Hf6CuGa2 (P-62m)

Hf6CuGa2 was modelled from Hf6NiGa2 (P-62m) by replacing Ni by Cu.

VASP relaxed the cell in r2SCAN, with PBE PAW potentials (Cu, Ga_d, Hf_pv), a 500 eV cutoff, Gaussian smearing of 0.1 eV. That geometry also served for the hybrid HSE06 (VASP). A copy was also relaxed with PBEsol (GPAW) and the machine-learned potential PET-OMat-S.

Computing times, on virtual CPUs of a shared Intel Xeon server
Method | k-points | One run
r2SCAN (VASP) | 5×5×10 | not given
r2SCAN (GPAW) | 5×5×10 | 3.3 min on 8 CPUs
PBEsol (GPAW) | 5×5×10 | 3.3 min on 2 CPUs
MS2 (GPAW) | 5×5×10 | 5.8 min on 4 CPUs
mBEEF (VASP) | 5×5×10 | not given
HSE06 (VASP) | 6×6×10 | not given
PET-OMat-S | n/a | under 1 s on 1 CPU
One run is the wall time to compute the 9-atom cell from scratch, at fixed geometry with those k-points, plus any analysis of its bands, orbitals and charges, which differs between methods. HSE06 (VASP) takes its exact exchange from every second k-point along each axis.

HSE06 tends to make a metal's bands too wide and its moments too large, so a GGA is often nearer to measurement. The density of states is a broadened average over interpolated bands, and can be 20% or more from the value at the Fermi level itself.

Property | r2SCAN | HSE06 | PBEsol | PET-OMat-S
Formation energy (eV/atom) | −0.332 | n/a | −0.306 | −0.284
Volume per atom (Å³) | 19.28 | n/a | 19.04 | 19.60
Bulk modulus (GPa) | n/a | n/a | n/a | 117
Density of states at E_F (states/eV per atom) | 0.80 | 0.55 | 0.94 | n/a

It has no band gap in r2SCAN, and the states at the Fermi level are mainly Hf d. It has none in HSE06 either.

At 0 K, PET-OMat-S finds it unstable, with imaginary vibration in a supercell of 36 atoms (down to 42i cm⁻¹).

data_Hf6CuGa2
_symmetry_space_group_name_H-M 'P-62m'
_symmetry_Int_Tables_number 189
_cell_length_a 7.698
_cell_length_b 7.698
_cell_length_c 3.381
_cell_angle_alpha 90
_cell_angle_beta 90
_cell_angle_gamma 120
loop_
_atom_site_label
_atom_site_fract_x
_atom_site_fract_y
_atom_site_fract_z
Cu1 0 0 0
Ga1 0.3333 0.6667 0.5
Hf1 0 0.4 0
Hf2 0 0.74 0.5